Relaxed structures: MnPdO4

Sheets with different numbers of (100) layers were taken from layered MnPdO4, stacked as in the bulk. Indices refer to the conventional cell of the ordered crystal (C2/m). On the hexagonal axes of the simpler crystal in which Mn and Pd aren't told apart, (100) is of the type {0001}. Each sheet stands free in vacuum, and its atoms and in-plane lattice relaxed.

A sheet of MnPdO4 (C2/m), 1 layer, spin-polarized, not the ground state, relaxed in r2SCAN+rVV10:
6
Lattice="5.1083 0 0 0 2.9266 0 0 0 14.9738" pbc="T T F"
O 1.626 0 6.503
O 4.32 1.463 6.53
Mn 0 0 7.487
Pd 2.554 1.463 7.487
O 0.788 1.463 8.443
O 3.483 0 8.47

A sheet of MnPdO4 (C2/m), 1 layer, spin-polarized, not the ground state, relaxed in rVV10:
6
Lattice="5.2141 0 0 0 2.9825 0 0 0 14.9738" pbc="T T F"
O 1.65 0 6.493
O 4.415 1.491 6.521
Mn 0 0 7.487
Pd 2.607 1.491 7.487
O 3.565 0 8.481
O 0.799 1.491 8.453

A sheet of MnPdO4 (C2/m), 2 layers, spin-polarized, not the ground state, relaxed in r2SCAN+rVV10:
12
Lattice="5.1142 0 0 0 2.9294 0 0 0 19.2849" pbc="T T F"
O 1.63 0 6.482
O 4.326 1.465 6.507
Mn 0.002 0 7.461
Pd 2.559 1.465 7.465
O 3.49 0 8.442
O 0.79 1.465 8.417
O 4.213 1.465 10.842
O 1.8 0 10.868
Pd 0.03 0 11.82
Mn 2.587 1.465 11.824
O 3.377 0 12.778
O 0.959 1.465 12.803

A sheet of MnPdO4 (C2/m), 2 layers, spin-polarized, not the ground state, relaxed in rVV10:
12
Lattice="5.2191 0 0 0 2.985 0 0 0 19.2849" pbc="T T F"
O 1.654 0 6.476
O 4.421 1.492 6.502
Mn 0.003 0 7.467
Pd 2.612 1.492 7.47
O 0.801 1.492 8.433
O 3.571 0 8.459
O 4.29 1.492 10.826
O 1.841 0 10.852
Pd 0.03 0 11.815
Mn 2.639 1.492 11.818
O 3.44 0 12.782
O 0.989 1.492 12.809
